Tetragonal CaLaNi from first principles

The starting structure is a calculated one from the Alexandria database (agm003159118).

How was it computed?
We optimised the atoms and lattice with plane-wave r2SCAN in our DFT code, keeping the symmetry. For comparison we relaxed it with PBEsol (our DFT code).

Computing times, on virtual CPUs of a shared Intel Xeon server
Method | k-points | One run
r2SCAN (our DFT code) | 10×10×10 | 97 s on 1 CPU
PBEsol (our DFT code) | 10×10×10 | 62 s on 1 CPU
rSCAN (VASP) | 10×10×10 | not given
rMS-RPBEl (VASP) | 10×10×10 | not given
HSE06 (our DFT code) | 8×8×8 | 95 s on 4 CPUs
HISS+SOC (our DFT code) | 8×8×8 | 4.6 min on 12 CPUs
One run is the wall time to compute the 3-atom cell from scratch, at fixed geometry with those k-points, plus any analysis of its bands, orbitals and charges, which differs between methods.

The properties listed below are for a state with no moment on Ni. The plasma energy is the unscreened one, from the bands' slopes on the Fermi surface, which was sampled on a fine grid of its own, and not on the k-mesh. It is not the plasmon's energy, which is shifted by transitions between bands. Among metals that have been measured, Drude fits to optical data mostly come within 10% of such values for simple and noble metals. They are up to about 40% lower for transition metals and their compounds, and lower still for strongly correlated ones. The mean over directions is a root mean square. The resistivity is only the part that phonons cause in a perfect, ordered crystal, by the Boltzmann equation with harmonic phonons and no thermal expansion. In tests, half of 74 compounds measured 1.1 to 2 times r2SCAN's value, or 1.2 to 2.1 times PBEsol's, in part from their defects. A quarter measured more, carbides often several times as much, and a few about a third less than was computed. With a mean free path under about 3 nm a real metal's resistivity begins to saturate. That is left out, and may be why PBEsol puts titanium's and vanadium's about 25% high. Vanadium's is 60% high in r2SCAN, which makes its coupling too strong. The mean over directions is the inverse of the mean conductivity, and is near a polycrystal's value.

Where are the atoms?
data_CaLaNi
_symmetry_space_group_name_H-M 'I4mm'
_symmetry_Int_Tables_number 107
_cell_length_a 3.524
_cell_length_b 3.524
_cell_length_c 13.43
_cell_angle_alpha 90
_cell_angle_beta 90
_cell_angle_gamma 90
loop_
_atom_site_label
_atom_site_fract_x
_atom_site_fract_y
_atom_site_fract_z
Ca1 0 0 0.9978
Ni1 0 0 0.3625
La1 0 0 0.7508

What does the calculation predict?
Property | Method and value
Formation energy (eV/atom) | r2SCAN gives −0.076, PBEsol gives −0.085
Volume per atom (Å³) | r2SCAN gives 27.80, PBEsol gives 26.36
Resistivity from phonons at 300 K (mean over directions), in μΩ cm | r2SCAN gives 64.2, PBEsol gives 74.6
Drude plasma energy (mean over directions), in eV | r2SCAN gives 3.46, PBEsol gives 3.34

It has no band gap in r2SCAN. It has none in HSE06 or HISS+SOC either.

What is known of its stability?
At 0 K, r2SCAN finds no imaginary vibration in a supercell of 192 atoms, though the machine-learned potential MACE-MPA-0 finds a vibration that is very soft or unstable.